Relaxed structures: Be12Cd4Zn8Te23Br

A second Br atom was put on Te sites at different distances from the first, in Br-doped Be3CdZn2Te6. All runs used one cell of 48 atoms, in which the atoms and the lattice relaxed.

Be12Cd4Zn8Te23Br (P3m1), spin-polarized, relaxed in r2SCAN:
{"group": "P3m1", "cell": {"a": 8.371, "c": 21.024}, "sites": [["Be", "1a", 0, 0, 0.166], ["Be", "1a", 0, 0, 0.4941], ["Be", "1b", "1/3", "2/3", 0.0137], ["Be", "3d", 0, 0.5, 0.1678], ["Be", "3d", 0.3331, 0.1665, 0.014], ["Be", "3d", 0.5, 0, 0.494], ["Br", "1a", 0, 0, 0.2758], ["Cd", "1a", 0, 0, 0.844], ["Cd", "3d", 0, 0.5, 0.8443], ["Te", "1a", 0, 0, 0.6104], ["Te", "1a", 0, 0, 0.9775], ["Te", "1b", "1/3", "2/3", 0.131], ["Te", "1b", "1/3", "2/3", 0.4579], ["Te", "1b", "1/3", "2/3", 0.7818], ["Te", "3d", 0.0005, 0.5002, 0.6102], ["Te", "3d", 0.0015, 0.5008, 0.2842], ["Te", "3d", 0.3326, 0.1663, 0.1317], ["Te", "3d", 0.333, 0.1665, 0.4573], ["Te", "3d", 0.3336, 0.1668, 0.7813], ["Te", "3d", 0.5001, 0.0003, 0.9777], ["Zn", "1b", "1/3", "2/3", 0.3334], ["Zn", "1b", "1/3", "2/3", 0.6574], ["Zn", "3d", 0.3339, 0.167, 0.6569], ["Zn", "3d", 0.3423, 0.1712, 0.3328]]}

Be12Cd4Zn8Te23Br (P3m1), spin-polarized, relaxed in PBEsol:
{"group": "P3m1", "cell": {"a": 8.291, "c": 20.82}, "sites": [["Be", "1a", 0, 0, 0.1662], ["Be", "1a", 0, 0, 0.4938], ["Be", "1b", "1/3", "2/3", 0.0134], ["Be", "3d", 0.0001, 0.5001, 0.167], ["Be", "3d", 0.3328, 0.1664, 0.0139], ["Be", "3d", 0.5, 0, 0.4934], ["Br", "1a", 0, 0, 0.2773], ["Cd", "1a", 0, 0, 0.8446], ["Cd", "3d", 0.0001, 0.5, 0.845], ["Te", "1a", 0, 0, 0.6102], ["Te", "1a", 0, 0, 0.978], ["Te", "1b", "1/3", "2/3", 0.1309], ["Te", "1b", "1/3", "2/3", 0.4581], ["Te", "1b", "1/3", "2/3", 0.7821], ["Te", "3d", 0.0004, 0.5002, 0.6098], ["Te", "3d", 0.0021, 0.501, 0.2835], ["Te", "3d", 0.3325, 0.1662, 0.1318], ["Te", "3d", 0.3327, 0.1664, 0.4575], ["Te", "3d", 0.3337, 0.1668, 0.7817], ["Te", "3d", 0.5002, 0.0004, 0.9782], ["Zn", "1b", "1/3", "2/3", 0.3335], ["Zn", "1b", "1/3", "2/3", 0.6574], ["Zn", "3d", 0.334, 0.167, 0.6571], ["Zn", "3d", 0.3416, 0.1708, 0.3326]]}

Be6Cd2Zn4Te11Br (Cm), close pair, spin-polarized, relaxed in r2SCAN:
{"group": "Cm", "cell": {"a": 14.607, "b": 8.412, "c": 20.937, "beta": 90.41}, "sites": [["Be", "2a", 0.0004, 0.5, 0.5052], ["Be", "2a", 0.0014, 0, 0.8409], ["Be", "2a", 0.0016, 0, 0.5063], ["Be", "2a", 0.1552, 0, 0.9837], ["Be", "2a", 0.1621, 0.5, 0.9873], ["Be", "2a", 0.4995, 0, 0.8331], ["Be", "4b", 0.2496, 0.2495, 0.5065], ["Be", "4b", 0.2902, 0.3747, 0.818], ["Be", "4b", 0.4128, 0.249, 0.9872], ["Br", "2a", 0.0052, 0, 0.7238], ["Br", "2a", 0.1469, 0, 0.8768], ["Cd", "2a", 0.4964, 0.5, 0.1586], ["Cd", "2a", 0.4979, 0, 0.1575], ["Cd", "4b", 0.2463, 0.2477, 0.1539], ["Te", "2a", 0.0034, 0.5, 0.7156], ["Te", "2a", 0.1577, 0.5, 0.8723], ["Te", "2a", 0.1644, 0, 0.2185], ["Te", "2a", 0.1662, 0.5, 0.2174], ["Te", "2a", 0.1663, 0.5, 0.5403], ["Te", "2a", 0.1667, 0, 0.5453], ["Te", "2a", 0.4933, 0.5, 0.025], ["Te", "2a", 0.4962, 0, 0.024], ["Te", "2a", 0.499, 0, 0.3885], ["Te", "2a", 0.4995, 0.5, 0.3895], ["Te", "4b", 0.2449, 0.2465, 0.0203], ["Te", "4b", 0.249, 0.2496, 0.3897], ["Te", "4b", 0.2514, 0.2595, 0.717], ["Te", "4b", 0.4124, 0.2489, 0.2185], ["Te", "4b", 0.4179, 0.2513, 0.5425], ["Te", "4b", 0.422, 0.2516, 0.8699], ["Zn", "2a", 0.1655, 0, 0.3431], ["Zn", "2a", 0.1656, 0.5, 0.3424], ["Zn", "2a", 0.1681, 0.5, 0.6643], ["Zn", "2a", 0.175, 0, 0.6731], ["Zn", "4b", 0.4121, 0.2374, 0.6672], ["Zn", "4b", 0.4147, 0.2504, 0.343]]}

Be6Cd2Zn4Te11Br (Cm), close pair, spin-polarized, relaxed in PBEsol:
{"group": "Cm", "cell": {"a": 14.458, "b": 8.335, "c": 20.735, "beta": 90.4}, "sites": [["Be", "2a", 0.0001, 0.5, 0.5057], ["Be", "2a", 0.0017, 0, 0.5067], ["Be", "2a", 0.1552, 0, 0.9825], ["Be", "2a", 0.1629, 0.5, 0.9882], ["Be", "2a", 0.4991, 0, 0.8334], ["Be", "2a", 0.4999, 0.5, 0.8395], ["Be", "4b", 0.2498, 0.2492, 0.5071], ["Be", "4b", 0.2896, 0.3724, 0.8191], ["Be", "4b", 0.4129, 0.249, 0.9876], ["Br", "2a", 0.0028, 0, 0.7241], ["Br", "2a", 0.1472, 0, 0.8755], ["Cd", "2a", 0.0001, 0.5, 0.1571], ["Cd", "2a", 0.4952, 0.5, 0.1578], ["Cd", "4b", 0.2464, 0.2458, 0.1533], ["Te", "2a", 0.0033, 0.5, 0.716], ["Te", "2a", 0.1582, 0.5, 0.8725], ["Te", "2a", 0.1633, 0, 0.2182], ["Te", "2a", 0.1664, 0.5, 0.5398], ["Te", "2a", 0.1668, 0, 0.5454], ["Te", "2a", 0.1684, 0.5, 0.2172], ["Te", "2a", 0.4933, 0.5, 0.0243], ["Te", "2a", 0.4968, 0, 0.0236], ["Te", "2a", 0.4988, 0, 0.3887], ["Te", "2a", 0.4995, 0.5, 0.3896], ["Te", "4b", 0.245, 0.246, 0.0197], ["Te", "4b", 0.2491, 0.2496, 0.3901], ["Te", "4b", 0.2509, 0.2605, 0.7177], ["Te", "4b", 0.4126, 0.2475, 0.218], ["Te", "4b", 0.4181, 0.2515, 0.5423], ["Te", "4b", 0.4223, 0.2505, 0.8702], ["Zn", "2a", 0.1656, 0.5, 0.3425], ["Zn", "2a", 0.1657, 0, 0.343], ["Zn", "2a", 0.1675, 0.5, 0.664], ["Zn", "2a", 0.174, 0, 0.6737], ["Zn", "4b", 0.4125, 0.2394, 0.6677], ["Zn", "4b", 0.4147, 0.2506, 0.3428]]}

Be6Cd2Zn4Te11Br (Cm), middle pair, relaxed in r2SCAN:
{"group": "Cm", "cell": {"a": 14.595, "b": 8.332, "c": 21.028, "beta": 92.03}, "sites": [["Be", "2a", 0.0137, 0, 0.5693], ["Be", "2a", 0.0189, 0.5, 0.5065], ["Be", "2a", 0.1596, 0, 0.9851], ["Be", "2a", 0.1628, 0.5, 0.9856], ["Be", "2a", 0.4794, 0.5, 0.8335], ["Be", "2a", 0.4908, 0, 0.8332], ["Be", "4b", 0.2361, 0.2455, 0.8292], ["Be", "4b", 0.275, 0.2537, 0.4981], ["Be", "4b", 0.4103, 0.2487, 0.9861], ["Br", "2a", 0.2263, 0, 0.5287], ["Br", "2a", 0.4595, 0.5, 0.7285], ["Cd", "2a", 0.002, 0.5, 0.1549], ["Cd", "2a", 0.0024, 0, 0.1551], ["Cd", "4b", 0.2524, 0.2506, 0.1562], ["Te", "2a", 0.0086, 0.5, 0.3903], ["Te", "2a", 0.0186, 0, 0.3972], ["Te", "2a", 0.151, 0, 0.8669], ["Te", "2a", 0.1582, 0.5, 0.8676], ["Te", "2a", 0.1699, 0.5, 0.2181], ["Te", "2a", 0.171, 0, 0.2174], ["Te", "2a", 0.1839, 0.5, 0.5405], ["Te", "2a", 0.4954, 0.5, 0.0215], ["Te", "2a", 0.4972, 0, 0.0216], ["Te", "2a", 0.4992, 0, 0.7172], ["Te", "4b", 0.2295, 0.2315, 0.7115], ["Te", "4b", 0.246, 0.2491, 0.0222], ["Te", "4b", 0.2656, 0.2528, 0.3842], ["Te", "4b", 0.4034, 0.246, 0.8685], ["Te", "4b", 0.4218, 0.2503, 0.2176], ["Te", "4b", 0.4313, 0.2511, 0.548], ["Zn", "2a", 0.1227, 0, 0.6453], ["Zn", "2a", 0.1679, 0.5, 0.6655], ["Zn", "2a", 0.1722, 0.5, 0.3432], ["Zn", "2a", 0.1735, 0, 0.3425], ["Zn", "4b", 0.3929, 0.2192, 0.6683], ["Zn", "4b", 0.4335, 0.2646, 0.3425]]}

Be6Cd2Zn4Te11Br (Cm), middle pair, relaxed in PBEsol:
{"group": "Cm", "cell": {"a": 14.482, "b": 8.26, "c": 20.643, "beta": 92.22}, "sites": [["Be", "2a", 0.0159, 0.5, 0.5098], ["Be", "2a", 0.0169, 0, 0.5419], ["Be", "2a", 0.1597, 0, 0.9857], ["Be", "2a", 0.1628, 0.5, 0.9867], ["Be", "2a", 0.4796, 0.5, 0.8323], ["Be", "2a", 0.4903, 0, 0.8334], ["Be", "4b", 0.2348, 0.2453, 0.8283], ["Be", "4b", 0.2748, 0.2562, 0.5], ["Be", "4b", 0.4099, 0.2488, 0.986], ["Br", "2a", 0.2317, 0, 0.5283], ["Br", "2a", 0.4619, 0.5, 0.7249], ["Cd", "2a", 0.0007, 0.5, 0.1558], ["Cd", "2a", 0.0018, 0, 0.1545], ["Cd", "4b", 0.2546, 0.2471, 0.1579], ["Te", "2a", 0.009, 0.5, 0.392], ["Te", "2a", 0.0239, 0, 0.4074], ["Te", "2a", 0.1502, 0, 0.8668], ["Te", "2a", 0.1579, 0.5, 0.8677], ["Te", "2a", 0.1696, 0, 0.2198], ["Te", "2a", 0.1705, 0.5, 0.2165], ["Te", "2a", 0.1834, 0.5, 0.5413], ["Te", "2a", 0.4953, 0.5, 0.021], ["Te", "2a", 0.4967, 0, 0.0216], ["Te", "2a", 0.4988, 0, 0.7168], ["Te", "4b", 0.226, 0.225, 0.71], ["Te", "4b", 0.2465, 0.2484, 0.0229], ["Te", "4b", 0.2663, 0.257, 0.3848], ["Te", "4b", 0.4025, 0.2464, 0.8674], ["Te", "4b", 0.424, 0.2522, 0.2209], ["Te", "4b", 0.4305, 0.2502, 0.5481], ["Zn", "2a", 0.1126, 0, 0.6328], ["Zn", "2a", 0.1689, 0.5, 0.6677], ["Zn", "2a", 0.1704, 0.5, 0.3419], ["Zn", "2a", 0.1776, 0, 0.3461], ["Zn", "4b", 0.3919, 0.2245, 0.67], ["Zn", "4b", 0.4352, 0.2666, 0.3474]]}

Be6Cd2Zn4Te11Br (P3m1), far pair, relaxed in r2SCAN:
{"group": "P3m1", "cell": {"a": 8.424, "c": 20.971}, "sites": [["Be", "1a", 0, 0, 0.1698], ["Be", "1a", 0, 0, 0.4951], ["Be", "1b", "1/3", "2/3", 0.0184], ["Be", "3d", 0.0029, 0.5015, 0.4939], ["Be", "3d", 0.3343, 0.1672, 0.0109], ["Be", "3d", 0.5804, 0.1608, 0.1793], ["Br", "1a", 0, 0, 0.282], ["Br", "1b", "1/3", "2/3", 0.1173], ["Cd", "1a", 0, 0, 0.8418], ["Cd", "3d", 0.5002, 0.0005, 0.8444], ["Te", "1a", 0, 0, 0.6109], ["Te", "1a", 0, 0, 0.975], ["Te", "1b", "1/3", "2/3", 0.4542], ["Te", "1b", "1/3", "2/3", 0.7818], ["Te", "3d", 0.0012, 0.5006, 0.61], ["Te", "3d", 0.3186, 0.1593, 0.128], ["Te", "3d", 0.3311, 0.1656, 0.4584], ["Te", "3d", 0.335, 0.1675, 0.7807], ["Te", "3d", 0.5001, 0.0003, 0.9768], ["Te", "3d", 0.5006, 0.0012, 0.2813], ["Zn", "1b", "1/3", "2/3", 0.3274], ["Zn", "1b", "1/3", "2/3", 0.6581], ["Zn", "3d", 0.3343, 0.1672, 0.657], ["Zn", "3d", 0.3618, 0.1809, 0.3352]]}

Be6Cd2Zn4Te11Br (P3m1), far pair, relaxed in PBEsol:
{"group": "P3m1", "cell": {"a": 8.341, "c": 20.769}, "sites": [["Be", "1a", 0, 0, 0.1706], ["Be", "1a", 0, 0, 0.4948], ["Be", "1b", "1/3", "2/3", 0.0189], ["Be", "3d", 0.0028, 0.5014, 0.4932], ["Be", "3d", 0.3338, 0.1669, 0.0106], ["Be", "3d", 0.5794, 0.1588, 0.1785], ["Br", "1a", 0, 0, 0.2827], ["Br", "1b", "1/3", "2/3", 0.1184], ["Cd", "1a", 0, 0, 0.8421], ["Cd", "3d", 0.5001, 0.0003, 0.8451], ["Te", "1a", 0, 0, 0.611], ["Te", "1a", 0, 0, 0.9753], ["Te", "1b", "1/3", "2/3", 0.4541], ["Te", "1b", "1/3", "2/3", 0.7822], ["Te", "3d", 0.0004, 0.5002, 0.9776], ["Te", "3d", 0.0014, 0.5007, 0.6097], ["Te", "3d", 0.3174, 0.1587, 0.1279], ["Te", "3d", 0.331, 0.1655, 0.4587], ["Te", "3d", 0.3354, 0.1677, 0.7812], ["Te", "3d", 0.5006, 0.0012, 0.2805], ["Zn", "1b", "1/3", "2/3", 0.327], ["Zn", "1b", "1/3", "2/3", 0.6582], ["Zn", "3d", 0.3346, 0.1673, 0.6571], ["Zn", "3d", 0.3597, 0.1799, 0.3349]]}
